Relaxed structures: TiHfCN

In TiHfCN, every Ti atom was replaced by Si or Cr. Each began in the structure of TiHfCN, and the atoms and the lattice relaxed within its symmetry.

SiHfCN (P4/mmm), unstable to distortion according to a learned potential, relaxed in PBE (VASP):
{"group": "P4/mmm", "cell": {"a": 3.054, "c": 4.717}, "sites": [["C", "1c", 0.5, 0.5, 0], ["Hf", "1d", 0.5, 0.5, 0.5], ["N", "1b", 0, 0, 0.5], ["Si", "1a", 0, 0, 0]]}

CrHfCN (P4/mmm), spin-polarized, relaxed in PBE (VASP):
{"group": "P4/mmm", "cell": {"a": 3.094, "c": 4.479}, "sites": [["C", "1c", 0.5, 0.5, 0], ["Cr", "1a", 0, 0, 0], ["Hf", "1d", 0.5, 0.5, 0.5], ["N", "1b", 0, 0, 0.5]]}

CrHfCN (P4/mmm), held on the lattice of TiHfCN, spin-polarized, relaxed in PBE (VASP):
{"group": "P4/mmm", "cell": {"a": 3.137, "c": 4.493}, "sites": [["C", "1c", 0.5, 0.5, 0], ["Cr", "1a", 0, 0, 0], ["Hf", "1d", 0.5, 0.5, 0.5], ["N", "1b", 0, 0, 0.5]]}
